Relaxed structures: NbC

One point defect at a time was put into NbC: Nb vacancy; H interstitial; O interstitial. The perfect cell has 36 atoms. Its lattice was held, and the atoms relaxed.

A neutral Nb vacancy in NbC (P63/mmc), 36-atom cell, relaxed in PBE:
{"group": "R3m", "cell": {"a": 9.354, "c": 16.039}, "sites": [["C", "9b", 0.1061, 0.5531, 0.3894], ["C", "9b", 0.1065, 0.5532, 0.2204], ["C", "9b", 0.1086, 0.5543, 0.8909], ["C", "9b", 0.1095, 0.5548, 0.0552], ["C", "9b", 0.1109, 0.2219, 0.8878], ["C", "9b", 0.1111, 0.2222, 0.0559], ["Nb", "3a", 0, 0, 0.3082], ["Nb", "3a", 0, 0, 0.9703], ["Nb", "9b", 0.2179, 0.1089, 0.1398], ["Nb", "9b", 0.2181, 0.109, 0.8017], ["Nb", "9b", 0.2202, 0.1101, 0.4757], ["Nb", "18c", 0.0019, 0.3397, 0.3053]]}

A neutral H interstitial in NbC (P63/mmc), 36-atom cell, relaxed in PBE:
{"group": "R3m", "cell": {"a": 9.354, "c": 16.039}, "sites": [["C", "9b", 0.2214, 0.4427, 0.6134], ["C", "9b", 0.2214, 0.4428, 0.4447], ["C", "9b", 0.2215, 0.4429, 0.7792], ["C", "9b", 0.2216, 0.1108, 0.4454], ["C", "9b", 0.2217, 0.4433, 0.2785], ["C", "9b", 0.2221, 0.4442, 0.9455], ["H", "3a", 0, 0, 0.8631], ["Nb", "3a", 0, 0, 0.0342], ["Nb", "3a", 0, 0, 0.3617], ["Nb", "3a", 0, 0, 0.6909], ["Nb", "9b", 0.1104, 0.5552, 0.8622], ["Nb", "9b", 0.1108, 0.5554, 0.1958], ["Nb", "9b", 0.1108, 0.2217, 0.862], ["Nb", "18c", 0.0003, 0.3329, 0.3622]]}

A neutral O interstitial in NbC (P63/mmc), 36-atom cell, relaxed in PBE:
37
Lattice="4.6772 2.7004 -5.3463 4.6772 -2.7004 5.3463 0 -5.4007 -5.3463" pbc="T T T"
C 4.076 -2.7 -8.02
O 5.416 -2.702 -8.019
Nb 1.541 -4.502 -6.707
Nb 7.794 -4.507 -6.712
Nb 4.67 0.886 -6.703
Nb 4.618 -4.503 -6.648
Nb 2.996 -1.767 -6.555
Nb 6.399 -1.753 -6.499
C 6.192 -5.377 -5.389
C 4.691 -2.664 -5.397
C 4.691 2.665 -5.295
Nb 3.116 -3.595 -3.981
Nb 6.218 -3.599 -3.986
Nb 4.67 -0.886 -3.99
C 3.185 -5.401 -2.673
C 6.161 -5.401 -2.673
C 1.549 -2.721 -2.661
C 4.682 -2.699 -2.677
C 7.765 -2.689 -2.653
C 3.088 -0.011 -2.693
C 6.227 0.02 -2.685
Nb 3.131 -1.811 -1.396
Nb 6.212 -1.791 -1.371
Nb 4.686 -4.488 -1.31
C 3.156 -5.411 0.048
C 6.192 -5.425 0.043
C 1.6 -2.7 0
C 4.68 -2.7 0
C 7.775 -2.7 0
C 3.156 0.01 -0.048
Nb 1.722 -0.948 1.153
Nb 7.673 -0.933 1.209
Nb 4.618 -6.299 1.302
Nb 4.686 -0.912 1.31
Nb 3.131 -3.59 1.396
Nb 6.212 -3.61 1.371
C 4.682 -2.701 2.677
